Relaxed structures: TiCo

In TiCo, one Co atom in 16 was replaced by Li or Pd. All runs used one cell of 32 atoms, in which the atoms and the lattice relaxed.

Li substituting for Co in TiCo (Pm-3m), 1 in 16, spin-polarized, relaxed in PBEsol:
{"group": "Fm-3m", "cell": {"a": 11.775}, "sites": [["Co", "4a", 0, 0, 0], ["Co", "8c", 0.25, 0.25, 0.25], ["Co", "24d", 0, 0.25, 0.25], ["Co", "24e", 0, 0, 0.2516], ["Li", "4b", 0, 0, 0.5], ["Ti", "32f", 0.1244, 0.1244, 0.1244], ["Ti", "32f", 0.1263, 0.1263, 0.3737]]}

Pd substituting for Co in TiCo (Pm-3m), 1 in 16, spin-polarized, relaxed in PBEsol:
{"group": "Fm-3m", "cell": {"a": 11.813}, "sites": [["Co", "4a", 0, 0, 0], ["Co", "8c", 0.25, 0.25, 0.25], ["Co", "24d", 0, 0.25, 0.25], ["Co", "24e", 0, 0, 0.2496], ["Pd", "4b", 0, 0, 0.5], ["Ti", "32f", 0.1238, 0.1238, 0.1238], ["Ti", "32f", 0.1282, 0.1282, 0.3718]]}
